Relaxed structures: RbAsF6

In RbAsF6, every Rb atom was replaced by Li, Na, Cs or Tl. Each began in the structure of RbAsF6, and the atoms and the lattice relaxed within its symmetry.

RbAsF6 (R-3), relaxed in r2SCAN+rVV10+SOC (our DFT code):
{"group": "R-3", "cell": {"a": 7.341, "c": 7.36}, "sites": [["As", "3a", 0, 0, 0], ["F", "18f", 0.0563, 0.2144, 0.1379], ["Rb", "3b", 0, 0, 0.5]]}

LiAsF6 (R-3), unstable to distortion according to a learned potential, relaxed in r2SCAN (our DFT code):
{"group": "R-3", "cell": {"a": 8.281, "c": 5.384}, "sites": [["As", "3a", 0, 0, 0], ["F", "18f", 0.0272, 0.8478, 0.1955], ["Li", "3b", 0, 0, 0.5]]}

LiAsF6 (R-3), unstable to distortion according to a learned potential, relaxed in PBEsol (VASP):
{"group": "R-3", "cell": {"a": 8.539, "c": 5.378}, "sites": [["As", "3a", 0, 0, 0], ["F", "18f", 0.0268, 0.8509, 0.1989], ["Li", "3b", 0, 0, 0.5]]}

LiAsF6 (R-3), unstable to distortion according to a learned potential, relaxed in r2SCAN+rVV10+SOC (our DFT code):
{"group": "R-3", "cell": {"a": 7.962, "c": 5.401}, "sites": [["As", "3a", 0, 0, 0], ["F", "18f", 0.0287, 0.8421, 0.1948], ["Li", "3b", 0, 0, 0.5]]}

NaAsF6 (R-3), unstable to distortion according to a learned potential, relaxed in r2SCAN (our DFT code):
{"group": "R-3", "cell": {"a": 7.155, "c": 6.61}, "sites": [["As", "3a", 0, 0, 0], ["F", "18f", 0.0773, 0.223, 0.1554], ["Na", "3b", 0, 0, 0.5]]}

NaAsF6 (R-3), unstable to distortion according to a learned potential, relaxed in PBEsol (VASP):
{"group": "R-3", "cell": {"a": 7.278, "c": 6.646}, "sites": [["As", "3a", 0, 0, 0], ["F", "18f", 0.0878, 0.2235, 0.1568], ["Na", "3b", 0, 0, 0.5]]}

NaAsF6 (R-3), unstable to distortion according to a learned potential, relaxed in r2SCAN+rVV10+SOC (our DFT code):
{"group": "R-3", "cell": {"a": 7.035, "c": 6.56}, "sites": [["As", "3a", 0, 0, 0], ["F", "18f", 0.0734, 0.2255, 0.1567], ["Na", "3b", 0, 0, 0.5]]}

CsAsF6 (R-3), relaxed in PBEsol (VASP):
{"group": "R-3", "cell": {"a": 7.786, "c": 7.864}, "sites": [["As", "3a", 0, 0, 0], ["Cs", "3b", 0, 0, 0.5], ["F", "18f", 0.0698, 0.2087, 0.1306]]}

CsAsF6 (R-3), relaxed in r2SCAN+rVV10+SOC (our DFT code):
{"group": "R-3", "cell": {"a": 7.569, "c": 7.777}, "sites": [["As", "3a", 0, 0, 0], ["Cs", "3b", 0, 0, 0.5], ["F", "18f", 0.0453, 0.2057, 0.13]]}

TlAsF6 (R-3), relaxed in r2SCAN+rVV10+SOC (our DFT code):
{"group": "R-3", "cell": {"a": 7.345, "c": 7.4}, "sites": [["As", "3a", 0, 0, 0], ["F", "18f", 0.0534, 0.2138, 0.1371], ["Tl", "3b", 0, 0, 0.5]]}

CsAsF6 (R-3), held on the lattice of RbAsF6, relaxed in r2SCAN (our DFT code):
{"group": "R-3", "cell": {"a": 7.46, "c": 7.485}, "sites": [["As", "3a", 0, 0, 0], ["Cs", "3b", 0, 0, 0.5], ["F", "18f", 0.0422, 0.2074, 0.1344]]}

CsAsF6 (R-3), held on the lattice of RbAsF6, relaxed in PBEsol (VASP):
{"group": "R-3", "cell": {"a": 7.553, "c": 7.5}, "sites": [["As", "3a", 0, 0, 0], ["Cs", "3b", 0, 0, 0.5], ["F", "18f", 0.0499, 0.2097, 0.1362]]}

CsAsF6 (R-3), held on the lattice of RbAsF6, relaxed in r2SCAN+rVV10+SOC (our DFT code):
{"group": "R-3", "cell": {"a": 7.341, "c": 7.358}, "sites": [["As", "3a", 0, 0, 0], ["Cs", "3b", 0, 0, 0.5], ["F", "18f", 0.0394, 0.2096, 0.1363]]}
